Relaxed structures: BaCl2

Films of BaCl2 with (001) faces were cut to different thicknesses. Each has the bulk's composition, and bare surfaces. The in-plane lattice was held at the bulk's, and all atoms relaxed.

The (001) surface of BaCl2 (Pnma), 4.7 Å film, relaxed in PBEsol (GPAW):
6
Lattice="7.7725 0 0 0 4.6817 0 0 0 16.1792" pbc="T T F"
Cl 0.499 3.511 6.528
Cl 4.733 1.17 6.769
Ba 1.919 1.17 7.818
Ba 5.854 3.511 8.361
Cl 3.04 3.511 9.41
Cl 7.274 1.17 9.651

The (001) surface of BaCl2 (Pnma), 9.4 Å film, relaxed in PBEsol (GPAW):
12
Lattice="7.7725 0 0 0 4.6817 0 0 0 20.8591" pbc="T T F"
Cl 0.137 3.511 6.457
Cl 4.885 1.17 7.114
Ba 1.862 1.17 7.263
Ba 5.852 3.511 8.87
Cl 2.769 3.511 8.963
Cl 0.041 1.17 9.643
Cl 3.927 1.17 11.216
Cl 6.655 3.511 11.896
Ba 1.965 3.511 11.989
Ba 5.748 1.17 13.596
Cl 0.998 1.17 13.745
Cl 4.023 3.511 14.402

The (001) surface of BaCl2 (Pnma), 14.0 Å film, relaxed in PBEsol (GPAW):
18
Lattice="7.7725 0 0 0 4.6817 0 0 0 25.5391" pbc="T T F"
Cl 0.18 3.511 6.483
Ba 1.937 1.17 7.213
Cl 4.987 1.17 7.168
Cl 2.87 3.511 8.852
Ba 5.921 3.511 8.954
Cl 0.208 1.17 9.694
Cl 4.045 1.17 11.187
Ba 1.979 3.511 11.778
Cl 6.657 3.511 11.982
Cl 1.116 1.17 13.557
Ba 5.794 1.17 13.761
Cl 3.727 3.511 14.352
Cl 7.565 3.511 15.845
Ba 1.852 1.17 16.585
Cl 4.903 1.17 16.687
Ba 5.835 3.511 18.326
Cl 2.786 3.511 18.371
Cl 7.593 1.17 19.056

The (001) surface of BaCl2 (Pnma), 18.7 Å film, relaxed in PBEsol (GPAW):
24
Lattice="7.7725 0 0 0 4.6817 0 0 0 30.219" pbc="T T F"
Cl 0.15 3.511 6.477
Ba 1.911 1.17 7.197
Cl 4.962 1.17 7.166
Cl 2.846 3.511 8.831
Ba 5.891 3.511 8.957
Cl 0.183 1.17 9.684
Cl 3.999 1.17 11.206
Ba 1.925 3.511 11.739
Cl 6.586 3.511 11.991
Cl 1.039 1.17 13.465
Ba 5.751 1.17 13.808
Cl 3.619 3.511 14.386
Cl 7.506 3.511 15.833
Ba 1.864 1.17 16.411
Cl 4.925 1.17 16.754
Cl 2.7 3.511 18.228
Ba 5.811 3.511 18.48
Cl 0.113 1.17 19.013
Cl 4.069 1.17 20.535
Ba 2.005 3.511 21.262
Cl 6.732 3.511 21.388
Ba 5.797 1.17 23.022
Cl 1.076 1.17 23.053
Cl 4.036 3.511 23.742
